Relaxed structures: Nb2Ti3C5

One point defect at a time was put into Nb2Ti3C5: Nb-on-Ti antisite (site 1 of 2); H interstitial. The perfect cell has 30 atoms. Its lattice was held, and the atoms relaxed.

A neutral Nb-on-Ti antisite (site 1 of 2) in Nb2Ti3C5 (C2/m), 30-atom cell, relaxed in r2SCAN:
30
Lattice="5.1569 -4.6645 -0.0046 5.1569 4.6645 -0.0046 -3.7563 0 6.6186" pbc="T T T"
C 5.155 -1.557 -0.004
C 0.013 0 0.026
C 5.155 1.557 -0.004
Nb 3.768 -3.101 0.688
Nb 3.769 0 0.682
Nb 3.768 3.101 0.688
C 2.324 -1.556 1.358
C 7.483 0 1.352
C 2.324 1.556 1.358
Ti 6.113 -1.562 2.006
Ti 0.953 0 2.013
Ti 6.113 1.562 2.006
C 4.685 0 2.64
C 4.692 -3.11 2.66
C 4.692 3.11 2.66
Ti 3.265 -1.561 3.303
Ti -1.87 0 3.3
Ti 3.265 1.561 3.303
C 1.876 -3.096 3.94
C 1.876 3.096 3.94
C 1.861 0 3.952
Ti 0.445 -1.544 4.592
Nb 5.6 0 4.591
Ti 0.445 1.544 4.592
C 4.223 -1.573 5.256
C -0.925 0 5.255
C 4.223 1.573 5.256
Nb 2.803 -3.101 5.935
Nb 2.783 0 5.942
Nb 2.803 3.101 5.935

A neutral Nb-on-Ti antisite (site 1 of 2) in Nb2Ti3C5 (C2/m), 30-atom cell, relaxed in PBEsol:
30
Lattice="5.1174 -4.6294 -0.0039 5.1174 4.6294 -0.0039 -3.7268 0 6.5693" pbc="T T T"
C 5.115 -1.545 -0.004
C 0.012 0 0.028
C 5.115 1.545 -0.004
Nb 3.732 -3.08 0.682
Nb 3.733 0 0.674
Nb 3.732 3.08 0.682
C 7.421 0 1.346
C 2.302 -1.544 1.351
C 2.302 1.544 1.351
Ti 6.058 -1.55 1.987
Ti 0.939 0 1.997
Ti 6.058 1.55 1.987
C 4.656 -3.086 2.644
C 4.649 0 2.621
C 4.656 3.086 2.644
Ti 3.244 -1.548 3.279
Ti -1.855 0 3.277
Ti 3.244 1.548 3.279
C 1.865 -3.071 3.908
C 1.85 0 3.921
C 1.865 3.071 3.908
Ti 0.45 -1.534 4.564
Nb 5.568 0 4.56
Ti 0.45 1.534 4.564
C 4.193 -1.562 5.217
C -0.914 0 5.214
C 4.193 1.562 5.217
Nb 2.785 -3.08 5.893
Nb 2.769 0 5.898
Nb 2.785 3.08 5.893

A neutral H interstitial in Nb2Ti3C5 (C2/m), 30-atom cell, relaxed in r2SCAN:
31
Lattice="5.1569 -4.6645 -0.0046 5.1569 4.6645 -0.0046 -3.7563 0 6.6186" pbc="T T T"
C 5.186 -1.527 0.04
C 5.181 1.58 0.039
C 0.024 0.037 0.051
Nb 3.787 -3.076 0.742
Nb 3.776 0.032 0.688
Nb 3.801 3.134 0.722
C 2.339 -1.528 1.403
C 7.506 0.025 1.393
C 2.355 1.578 1.397
Ti 6.199 -1.563 2.001
Ti 0.967 0.024 2.055
Ti 6.137 1.587 2.059
C 4.712 -3.078 2.704
C 4.705 0.07 2.687
C 4.711 3.133 2.705
H 4.964 -0.876 3.257
Ti 3.205 -1.564 3.358
Ti -1.855 0.018 3.36
Ti 3.291 1.591 3.356
C 1.877 -3.081 3.998
C 1.881 0.028 3.994
C 1.889 3.138 3.991
Ti 0.471 1.587 4.629
Ti 0.457 -1.52 4.651
Ti 5.659 0.077 4.713
C 4.253 -1.523 5.298
C -0.901 0.029 5.295
C 4.257 1.588 5.302
Nb 2.824 -3.081 5.979
Nb 2.816 0.032 5.97
Nb 2.817 3.129 5.981

A neutral H interstitial in Nb2Ti3C5 (C2/m), 30-atom cell, relaxed in PBEsol:
31
Lattice="5.1174 -4.6294 -0.0039 5.1174 4.6294 -0.0039 -3.7268 0 6.5693" pbc="T T T"
C 5.146 -1.514 0.037
C 5.14 1.57 0.038
C 0.025 0.038 0.052
Nb 3.752 -3.052 0.73
Nb 3.744 0.029 0.689
Nb 3.764 3.113 0.716
C 2.316 -1.515 1.392
C 7.445 0.027 1.384
C 2.335 1.566 1.387
Ti 6.138 -1.546 1.984
Ti 0.953 0.027 2.036
Ti 6.082 1.576 2.038
C 4.676 -3.052 2.687
C 4.671 0.059 2.674
C 4.674 3.111 2.686
Ti 3.186 -1.547 3.329
H 4.939 -0.91 3.265
Ti -1.841 0.023 3.332
Ti 3.266 1.579 3.33
C 1.862 -3.057 3.966
C 1.866 0.03 3.962
C 1.873 3.117 3.959
Ti 0.462 -1.508 4.618
Ti 0.474 1.575 4.602
Ti 5.621 0.075 4.676
C 4.226 -1.51 5.255
C -0.89 0.03 5.253
C 4.227 1.579 5.261
Nb 2.808 -3.057 5.934
Nb 2.8 0.033 5.927
Nb 2.801 3.111 5.936
